Relaxed structures: Pt3Ni4

The amount of Ir in Pt3Ni4 was varied, by putting it in place of one Pt atom (next to 3 Ni and 9 Pt) in cells of 28 and 14 atoms. In each cell the atoms and the lattice relaxed.

Pt3Ni4 (R-3m), spin-polarized, relaxed in PBEsol:
{"group": "R-3m", "cell": {"a": 2.644, "c": 44.187}, "sites": [["Ni", "6c", 0, 0, 0.1451], ["Ni", "6c", 0, 0, 0.4357], ["Pt", "3a", 0, 0, 0], ["Pt", "6c", 0, 0, 0.2786]]}

Ir substituting for Pt (next to 3 Ni and 9 Pt) in Pt3Ni4 (R-3m), 8.33% Ir, spin-polarized, relaxed in PBEsol:
{"group": "R3m", "cell": {"a": 5.295, "c": 43.98}, "sites": [["Ir", "3a", 0, 0, 0.7201], ["Ni", "3a", 0, 0, 0.1446], ["Ni", "3a", 0, 0, 0.4359], ["Ni", "3a", 0, 0, 0.5643], ["Ni", "3a", 0, 0, 0.855], ["Ni", "9b", 0.0004, 0.5002, 0.8549], ["Ni", "9b", 0.0089, 0.5045, 0.4349], ["Ni", "9b", 0.167, 0.3339, 0.8978], ["Ni", "9b", 0.1673, 0.3346, 0.4783], ["Pt", "3a", 0, 0, 0], ["Pt", "3a", 0, 0, 0.2793], ["Pt", "9b", 0.0001, 0.5001, 0.2788], ["Pt", "9b", 0.1667, 0.3334, 0.055], ["Pt", "9b", 0.1669, 0.3339, 0.3339]]}

Ir substituting for Pt (next to 3 Ni and 9 Pt) in Pt3Ni4 (R-3m), 8.33% Ir, spin-polarized, relaxed in r2SCAN:
{"group": "R3m", "cell": {"a": 5.323, "c": 44.473}, "sites": [["Ir", "3a", 0, 0, 0.7207], ["Ni", "3a", 0, 0, 0.1445], ["Ni", "3a", 0, 0, 0.4356], ["Ni", "3a", 0, 0, 0.5644], ["Ni", "3a", 0, 0, 0.8552], ["Ni", "9b", 0.0031, 0.5015, 0.8548], ["Ni", "9b", 0.0084, 0.5042, 0.4348], ["Ni", "9b", 0.1672, 0.3345, 0.4785], ["Ni", "9b", 0.1673, 0.3345, 0.898], ["Pt", "3a", 0, 0, 0.2789], ["Pt", "3a", 0, 0, 0.9999], ["Pt", "9b", 0.0002, 0.5001, 0.2784], ["Pt", "9b", 0.1667, 0.3334, 0.0553], ["Pt", "9b", 0.1669, 0.3338, 0.3339]]}

Ir substituting for Pt (next to 3 Ni and 9 Pt) in Pt3Ni4 (R-3m), 16.7% Ir, spin-polarized, relaxed in PBEsol:
14
Lattice="-2.6462 0 0 1.3231 -2.2917 0 1.3231 -0.7639 29.2484" pbc="T T T"
Pt 1.323 -2.292 0.08
Ir 0 -1.528 2.393
Ni -1.323 -0.764 4.397
Ni 1.323 -2.292 6.314
Ni 0 -1.528 8.218
Ni -1.323 -0.764 10.099
Pt 1.323 -2.292 12.202
Pt 0 -1.528 14.613
Pt -1.323 -0.764 17.023
Ni 1.323 -2.292 19.126
Ni 0 -1.528 21.012
Ni -1.323 -0.764 22.919
Ni 1.323 -2.292 24.806
Pt 0 -1.528 26.912

Ir substituting for Pt (next to 3 Ni and 9 Pt) in Pt3Ni4 (R-3m), 16.7% Ir, spin-polarized, relaxed in r2SCAN (doubtful):
14
Lattice="-2.6585 0 0 1.3293 -2.3023 0 1.3293 -0.7674 29.6223" pbc="T T T"
Pt 1.329 -2.302 0.078
Ir 0 -1.535 2.425
Ni -1.329 -0.767 4.45
Ni 1.329 -2.302 6.386
Ni 0 -1.535 8.309
Ni -1.329 -0.767 10.226
Pt 1.329 -2.302 12.328
Pt 0 -1.535 14.8
Pt -1.329 -0.767 17.273
Ni 1.329 -2.302 19.374
Ni 0 -1.535 21.295
Ni -1.329 -0.767 23.221
Ni 1.329 -2.302 25.136
Pt 0 -1.535 27.243
